Relaxed structures: Li2AlRhO4

In Li2AlRhO4, every Rh atom was replaced by Co or Ir. Each began in the structure of Li2AlRhO4, and the atoms and the lattice relaxed within its symmetry.

Li2AlRhO4 (P2/m), relaxed in HSE06 (our DFT code):
{"group": "P2/m", "cell": {"a": 5.033, "b": 2.893, "c": 5.056, "beta": 109.54}, "sites": [["Al", "1e", 0.5, 0.5, 0], ["Li", "1a", 0, 0, 0], ["Li", "1f", 0, 0.5, 0.5], ["O", "2m", 0.2802, 0, 0.7744], ["O", "2n", 0.278, 0.5, 0.2375], ["Rh", "1g", 0.5, 0, 0.5]]}

Li2AlRhO4 (P2/m), relaxed in N12 (VASP):
{"group": "P2/m", "cell": {"a": 5.013, "b": 2.879, "c": 5.06, "beta": 109.84}, "sites": [["Al", "1e", 0.5, 0.5, 0], ["Li", "1a", 0, 0, 0], ["Li", "1f", 0, 0.5, 0.5], ["O", "2m", 0.2793, 0, 0.7758], ["O", "2n", 0.277, 0.5, 0.2328], ["Rh", "1g", 0.5, 0, 0.5]]}

Li2AlRhO4 (P2/m), relaxed in LDA (SIESTA):
{"group": "P2/m", "cell": {"a": 4.957, "b": 2.88, "c": 5.031, "beta": 109.7}, "sites": [["Al", "1e", 0.5, 0.5, 0], ["Li", "1a", 0, 0, 0], ["Li", "1f", 0, 0.5, 0.5], ["O", "2m", 0.2763, 0, 0.7748], ["O", "2n", 0.2738, 0.5, 0.2365], ["Rh", "1g", 0.5, 0, 0.5]]}

Li2AlCoO4 (P2/m), relaxed in PBEsol (our DFT code):
{"group": "P2/m", "cell": {"a": 4.827, "b": 2.806, "c": 4.97, "beta": 108.99}, "sites": [["Al", "1f", 0, 0.5, 0.5], ["Co", "1g", 0.5, 0, 0.5], ["Li", "1a", 0, 0, 0], ["Li", "1e", 0.5, 0.5, 0], ["O", "2m", 0.2356, 0, 0.7201], ["O", "2n", 0.2597, 0.5, 0.2839]]}

Li2AlCoO4 (P2/m), relaxed in r2SCAN (our DFT code):
{"group": "P2/m", "cell": {"a": 4.835, "b": 2.802, "c": 4.972, "beta": 108.94}, "sites": [["Al", "1f", 0, 0.5, 0.5], ["Co", "1g", 0.5, 0, 0.5], ["Li", "1a", 0, 0, 0], ["Li", "1e", 0.5, 0.5, 0], ["O", "2m", 0.235, 0, 0.7185], ["O", "2n", 0.2577, 0.5, 0.283]]}

Li2AlCoO4 (P2/m), relaxed in N12 (VASP):
{"group": "P2/m", "cell": {"a": 4.803, "b": 2.787, "c": 4.942, "beta": 108.9}, "sites": [["Al", "1f", 0, 0.5, 0.5], ["Co", "1g", 0.5, 0, 0.5], ["Li", "1a", 0, 0, 0], ["Li", "1e", 0.5, 0.5, 0], ["O", "2m", 0.2331, 0, 0.719], ["O", "2n", 0.2571, 0.5, 0.2834]]}

Li2AlIrO4 (P2/m), relaxed in PBEsol (our DFT code):
{"group": "P2/m", "cell": {"a": 5.009, "b": 2.938, "c": 5.148, "beta": 109.87}, "sites": [["Al", "1e", 0.5, 0.5, 0], ["Ir", "1g", 0.5, 0, 0.5], ["Li", "1a", 0, 0, 0], ["Li", "1f", 0, 0.5, 0.5], ["O", "2m", 0.2791, 0, 0.7772], ["O", "2n", 0.2793, 0.5, 0.233]]}

Li2AlIrO4 (P2/m), relaxed in N12 (VASP):
{"group": "P2/m", "cell": {"a": 4.999, "b": 2.911, "c": 5.139, "beta": 110.09}, "sites": [["Al", "1e", 0.5, 0.5, 0], ["Ir", "1g", 0.5, 0, 0.5], ["Li", "1a", 0, 0, 0], ["Li", "1f", 0, 0.5, 0.5], ["O", "2m", 0.2802, 0, 0.778], ["O", "2n", 0.2788, 0.5, 0.2279]]}

Li2AlIrO4 (P2/m), relaxed in LDA (SIESTA):
{"group": "P2/m", "cell": {"a": 4.932, "b": 2.916, "c": 5.105, "beta": 109.88}, "sites": [["Al", "1e", 0.5, 0.5, 0], ["Ir", "1g", 0.5, 0, 0.5], ["Li", "1a", 0, 0, 0], ["Li", "1f", 0, 0.5, 0.5], ["O", "2m", 0.277, 0, 0.7775], ["O", "2n", 0.2754, 0.5, 0.2324]]}
